Y2Ru3Fe3Si4 (P2/m)

Y2Ru3Fe3Si4 was built from La2Ru3Fe3Si4 (Pm; itself made from LaRu3Si2 by substitution) by replacing La by Y.

Method
We optimised the atoms and lattice with plane-wave PBEsol in VASP, keeping the symmetry. For comparison we relaxed it with the machine-learned potential PET-OMat-S.

Computing times, on virtual CPUs of a shared Intel Xeon (Granite Rapids) server
Method | k-points | One run
PBEsol (VASP) | 6×4×6 | 3.1 min on 16 CPUs
PET-OMat-S | n/a | under 1 s on 1 CPU
One run is the wall time to compute the 12-atom cell from scratch, at fixed geometry with those k-points, plus any analysis of its bands, orbitals and charges, which differs between methods.

The density of states is a broadened average over interpolated bands, and can be 20% or more from the value at the Fermi level itself. Bulk Y2Ru3Fe3Si4 was computed with parallel spins. At its relaxed geometry under PBEsol, one antiparallel start ends about 50 meV per magnetic atom higher, and no other order was tried.

Structure
The crystal is monoclinic (P2/m). Its primitive cell in extended XYZ format, in Å:
12
Lattice="0 5.2965 -0.017 -7.2607 0 0 0 -2.3608 4.5856" pbc="T T T"
Si -5.475 0.258 3.049
Si -1.786 2.677 1.52
Si -5.475 2.677 1.52
Si -1.786 0.258 3.049
Fe -3.63 1.468 2.284
Fe 0 1.468 2.284
Fe 0 2.648 -0.008
Ru 0 -1.18 2.293
Ru -3.63 2.648 -0.008
Ru -3.63 -1.18 2.293
Y -5.439 0 0
Y -1.822 0 0

Stability
At 0 K, PET-OMat-S finds it unstable, with imaginary vibration at the zone centre (down to 26i cm⁻¹).

Properties
Property | PBEsol | PET-OMat-S
Formation energy (eV/atom) | −0.653 | −0.609
Spin moment per atom (μB) | 0.34 | n/a
Volume per atom (Å³) | 14.67 | 15.13
Bulk modulus (GPa) | n/a | 155
Density of states within 0.4 eV of E_F (states/eV per atom) | 0.81 | n/a

It has no band gap in PBEsol, and the states at the Fermi level are mainly Fe d and Ru d.